Relaxed structures: Sc2ZnO4

In Sc2ZnO4, a fraction x of the Zn atoms was replaced by Mg. Every composition used one cell of 14 atoms with 2 of these sites, and the atoms and the lattice relaxed.

Sc4MgZnO8 (F-43m), relaxed in LDA (GPAW):
{"group": "F-43m", "cell": {"a": 8.606}, "sites": [["Mg", "4d", 0.25, 0.25, 0.75], ["O", "16e", 0.1158, 0.1158, 0.6158], ["O", "16e", 0.1331, 0.1331, 0.1331], ["Sc", "16e", 0.1246, 0.1246, 0.3754], ["Zn", "4a", 0, 0, 0]]}

Sc2MgO4 (Fd-3m), relaxed in LDA (CP2K):
{"group": "Fd-3m", "origin": 2, "cell": {"a": 8.659}, "sites": [["Mg", "8b", 0.125, 0.125, 0.625], ["O", "32e", 0.0096, 0.0096, 0.2404], ["Sc", "16c", 0, 0, 0]]}
